Crystal record: Nb6AsP5 (Cm)

The starting structure is that of NbP (I4_1md), with 1/6 of the P replaced by As in one ordered arrangement.

How was it computed?
GPAW relaxed the cell in PBE, with GPAW's PBE PAW data sets, plane waves to 450 eV, Gaussian smearing of 0.02 eV. A copy was also relaxed with the machine-learned potential PET-MAD-S 1.6.

Computing times, on virtual CPUs of a shared server
Method | k-points | One run
PBE (GPAW) | 8×8×3 | 2.5 min on 6 CPUs
r2SCAN (GPAW) | 8×8×3 | 7.2 min on 8 CPUs
PET-MAD-S 1.6 | n/a | under 1 s on 1 CPU
One run is the wall time to compute the 12-atom cell from scratch, at fixed geometry with those k-points, plus any analysis of its bands, orbitals and charges, which differs between methods.

The formation energy's elemental references include orthorhombic P.

Where are the atoms?
{"space_group": "Cm (No. 8)", "abc_angstrom": [11.971, 3.369, 10.075], "angles": [90, 106.26, 90], "sites": [["P", "2a", 0.9172, 0, 0.9741], ["P", "2a", 0.6693, 0, 0.0576], ["P", "2a", 0.6652, 0, 0.7229], ["P", "2a", 0.9183, 0, 0.304], ["P", "2a", 0.668, 0, 0.387], ["As", "2a", 0.9167, 0, 0.6395], ["Nb", "2a", 0.5021, 0, 0.8406], ["Nb", "2a", 0.25, 0, 0.9168], ["Nb", "2a", 0.5017, 0, 0.4948], ["Nb", "2a", 0.2439, 0, 0.5813], ["Nb", "2a", 0.5004, 0, 0.1662], ["Nb", "2a", 0.2515, 0, 0.2501]]}

What does the calculation predict?
Property | Method and value
Formation energy (eV/atom) | PBE gives −0.984, PET-MAD-S 1.6 gives −1.052
Volume per atom (Å³) | PBE gives 16.25, PET-MAD-S 1.6 gives 16.24
Bulk modulus (GPa) | PET-MAD-S 1.6 gives 167

It has no band gap in PBE.

What is known of its stability?
At 0 K, PET-MAD-S 1.6 finds no imaginary vibration in a supercell of 48 atoms.